Computed properties of Ir4Al2InSn3 (Pm)

This crystal was built from Ir2In3 (P-3m1) by making a 1 + 1 superlattice of In and Pb (11-20) planes, then replacing Pb by Sn, then replacing 66.7% of the In by Al in an ordered pattern.

We optimised the atoms and lattice with plane-wave r2SCAN in our DFT code, keeping the symmetry. We then ran PBEsol+SOC (our DFT code) on the result. For comparison we relaxed it with the hybrid HSE06 (our DFT code) and the machine-learned potential PET-OMat-S.

Computing times, on virtual CPUs of a shared AMD EPYC server
Method | k-points | One run
r2SCAN (our DFT code) | 7×6×4 | 2.2 min on 1 CPU
r2SCAN (VASP) | 7×6×4 | not given
PBEsol+SOC (our DFT code) | 7×6×4 | 1.8 min on 2 CPUs
OFR2 (VASP) | 7×6×4 | not given
r2SCAN+rVV10 (our DFT code) | 7×6×4 | 88 s on 1 CPU
HSE06 (our DFT code) | 7×6×4 | 1.7 min on 6 CPUs
HISS (our DFT code) | 7×6×4 | 2.4 min on 6 CPUs
PET-OMat-S | n/a | under 1 s on 1 CPU
One run is the wall time to compute the 10-atom cell from scratch, at fixed geometry with those k-points, plus any analysis of its bands, orbitals and charges, which differs between methods.

HSE06 tends to make a metal's bands too wide and its moments too large, so a GGA is often nearer to measurement. The density of states is a broadened average over interpolated bands, and can be 20% or more from the value at the Fermi level itself.

The crystal is monoclinic (Pm). Its primitive cell in extended XYZ format, in Å:
10
Lattice="0 0 4.3501 5.4717 -0.0151 0 -0.0212 7.624 0" pbc="T T T"
Sn 5.381 -0.014 0
Sn 1.926 5.125 0
Sn 3.525 2.579 0
Al 0.021 3.817 2.175
Al 3.586 6.251 2.175
In 1.947 1.189 2.175
Ir 4.56 5.072 0
Ir 4.627 1.304 2.175
Ir 0.827 2.657 0
Ir 0.863 6.252 2.175

At 0 K, PET-OMat-S finds no imaginary vibration in a supercell of 40 atoms.

Property | r2SCAN | HSE06 | PBEsol+SOC | PET-OMat-S
Formation energy (eV/atom) | −0.408 | −0.497 | n/a | −0.359
Volume per atom (Å³) | 18.15 | 18.00 | n/a | 18.69
Bulk modulus (GPa) | n/a | n/a | n/a | 138
Density of states within 0.4 eV of E_F (states/eV per atom) | 0.30 | 0.25 | 0.35 | n/a

It has no band gap in r2SCAN. It has none in HSE06 or HISS either.